Crystal record: MoW2Ru3Ni6 (C2/m)

This crystal was built from WRuNi2 (P4/mmm) by replacing 33.3% of the W by Mo in an ordered pattern.

Structure relaxed by r2SCAN in our DFT code. Relaxed separately: the hybrid HSE06 (our DFT code) and PBEsol (our DFT code).

Computing times, on virtual CPUs of a shared AMD EPYC server
Method | k-points | One run
r2SCAN (our DFT code) | 7×7×5 | 2.2 min on 1 CPU
PBEsol (our DFT code) | 7×7×5 | 92 s on 1 CPU
r2SCAN (our DFT code, second run) | 7×7×5 | 65 s on 1 CPU
HSE06 (our DFT code) | 7×7×5 | 1.7 min on 8 CPUs
RPA@r2SCAN (VASP) | n/a | not given
One run is the wall time to compute the 12-atom cell from scratch, at fixed geometry with those k-points, plus any analysis of its bands, orbitals and charges, which differs between methods. The RPA's time for a cell covers about twenty starts of its program, on the primitive cell and several k-meshes, which count as one run.

The properties listed below are for a state with no moment on Ni. HSE06 tends to make a metal's bands too wide and its moments too large, so a GGA is often nearer to measurement. The density of states is a broadened average over interpolated bands, and can be 20% or more from the value at the Fermi level itself.

Property | r2SCAN | HSE06 | PBEsol
Formation energy (eV/atom) | −0.005 | 0.062 | −0.049
Volume per atom (Å³) | 12.47 | 12.32 | 12.34
Bulk modulus (GPa) | n/a | n/a | 288
Density of states within 0.4 eV of E_F (states/eV per atom) | 0.77 | 0.50 | 0.82
Shear modulus (GPa) | n/a | n/a | 135
Debye temperature from elasticity (K) | n/a | n/a | 472

It has no band gap in r2SCAN. It has none in HSE06 either. The machine-learned potential SevenNet-l3i5 disagrees on the shear modulus, giving 76 GPa.

At 0 K, r2SCAN finds no imaginary vibration at the zone centre, though the machine-learned potential SevenNet-l3i5 finds it unstable, with imaginary vibration in a supercell of 48 atoms (down to 41i cm⁻¹). The RPA's numerical error is about 5 meV per atom in a crystal with a clear gap and 15 in one without, or at times three times that, so it doesn't resolve smaller differences. Its formation energies count from magnetic elements whose own energies can be 0.1 to 0.2 eV per atom off. Between two structures, the frozen 4f shell of W can add up to 5 meV per atom for each 1% by which their volumes differ. In RPA@r2SCAN (VASP), at the r2SCAN geometry, this crystal's formation energy from the elements is 0.007 eV/atom, and its energy of mixing from WRuNi2 and MoRuNi2 in the P4/mmm structure is −15.7 meV/atom.

The crystal is monoclinic (C2/m). Its primitive cell in extended XYZ format, in Å:
12
Lattice="-3.6332 3.6332 0 0.0011 -3.632 3.781 3.6304 3.6304 3.7806" pbc="T T T"
Ni 0 1.821 1.897
Ni -0.002 1.81 5.665
Ni 0.001 -1.816 1.891
Ni -1.812 3.633 1.897
Ni 1.81 -0.002 5.665
Ni -1.816 0.001 1.891
Ru -1.821 1.812 3.783
Ru 1.82 1.819 3.779
Ru -1.817 1.817 0
Mo 0 0 0
W -0.001 -0.001 3.776
W -0.001 3.632 3.785